Relaxed structures: AuAgTe4

In AuAgTe4, every Ag atom was replaced by Li or Na. Each began in the structure of AuAgTe4, and the atoms and the lattice relaxed within its symmetry.

AuAgTe4 (P2/c), relaxed in PBE+D3 (CP2K):
{"group": "P2/c", "cell": {"a": 8.977, "b": 4.427, "c": 10.187, "beta": 124.16}, "sites": [["Ag", "2f", 0.5, 0.4774, 0.75], ["Au", "2a", 0, 0, 0], ["Te", "4g", 0.1897, 0.4233, 0.9499], ["Te", "4g", 0.3008, 0.0174, 0.7992]]}

AuLiTe4 (P2/c), relaxed in r2SCAN (VASP):
{"group": "P2/c", "cell": {"a": 9.023, "b": 4.644, "c": 10.159, "beta": 122.54}, "sites": [["Au", "2a", 0, 0, 0], ["Li", "2f", 0.5, 0.4674, 0.75], ["Te", "4g", 0.1956, 0.3806, 0.9571], ["Te", "4g", 0.2892, 0.0413, 0.7872]]}

AuLiTe4 (P2/c), relaxed in PBE (GPAW):
{"group": "P2/c", "cell": {"a": 9.076, "b": 4.615, "c": 10.145, "beta": 122.47}, "sites": [["Au", "2a", 0, 0, 0], ["Li", "2f", 0.5, 0.4657, 0.75], ["Te", "4g", 0.1959, 0.3881, 0.9567], ["Te", "4g", 0.2912, 0.0376, 0.7884]]}

AuLiTe4 (P2/c), relaxed in PBE+D3 (CP2K):
{"group": "P2/c", "cell": {"a": 8.985, "b": 4.467, "c": 10.067, "beta": 123.1}, "sites": [["Au", "2a", 0, 0, 0], ["Li", "2f", 0.5, 0.4522, 0.75], ["Te", "4g", 0.1949, 0.4148, 0.9558], ["Te", "4g", 0.2969, 0.0296, 0.795]]}

AuNaTe4 (P2/c), relaxed in r2SCAN (VASP):
{"group": "P2/c", "cell": {"a": 9.393, "b": 4.777, "c": 10.259, "beta": 119.25}, "sites": [["Au", "2a", 0, 0, 0], ["Na", "2f", 0.5, 0.4986, 0.75], ["Te", "4g", 0.1836, 0.3585, 0.9444], ["Te", "4g", 0.2655, 0.0278, 0.769]]}

AuNaTe4 (P2/c), relaxed in PBE (GPAW):
{"group": "P2/c", "cell": {"a": 9.601, "b": 4.771, "c": 10.249, "beta": 119.79}, "sites": [["Au", "2a", 0, 0, 0], ["Na", "2f", 0.5, 0.4778, 0.75], ["Te", "4g", 0.1826, 0.3611, 0.9456], ["Te", "4g", 0.2643, 0.0199, 0.7728]]}

AuLiTe4 (P2/c), held on the lattice of AuAgTe4, relaxed in r2SCAN (VASP):
{"group": "P2/c", "cell": {"a": 9.006, "b": 4.601, "c": 10.246, "beta": 123.96}, "sites": [["Au", "2a", 0, 0, 0], ["Li", "2f", 0.5, 0.4542, 0.75], ["Te", "4g", 0.1959, 0.3828, 0.9581], ["Te", "4g", 0.2922, 0.0389, 0.793]]}

AuLiTe4 (P2/c), held on the lattice of AuAgTe4, relaxed in PBE (GPAW):
{"group": "P2/c", "cell": {"a": 9.065, "b": 4.562, "c": 10.253, "beta": 124.01}, "sites": [["Au", "2a", 0, 0, 0], ["Li", "2f", 0.5, 0.4578, 0.75], ["Te", "4g", 0.1958, 0.3909, 0.9571], ["Te", "4g", 0.2947, 0.036, 0.7944]]}

AuLiTe4 (P2/c), held on the lattice of AuAgTe4, relaxed in PBE+D3 (CP2K):
{"group": "P2/c", "cell": {"a": 8.98, "b": 4.428, "c": 10.188, "beta": 124.15}, "sites": [["Au", "2a", 0, 0, 0], ["Li", "2f", 0.5, 0.4532, 0.75], ["Te", "4g", 0.1947, 0.4163, 0.9556], ["Te", "4g", 0.2988, 0.0307, 0.7979]]}
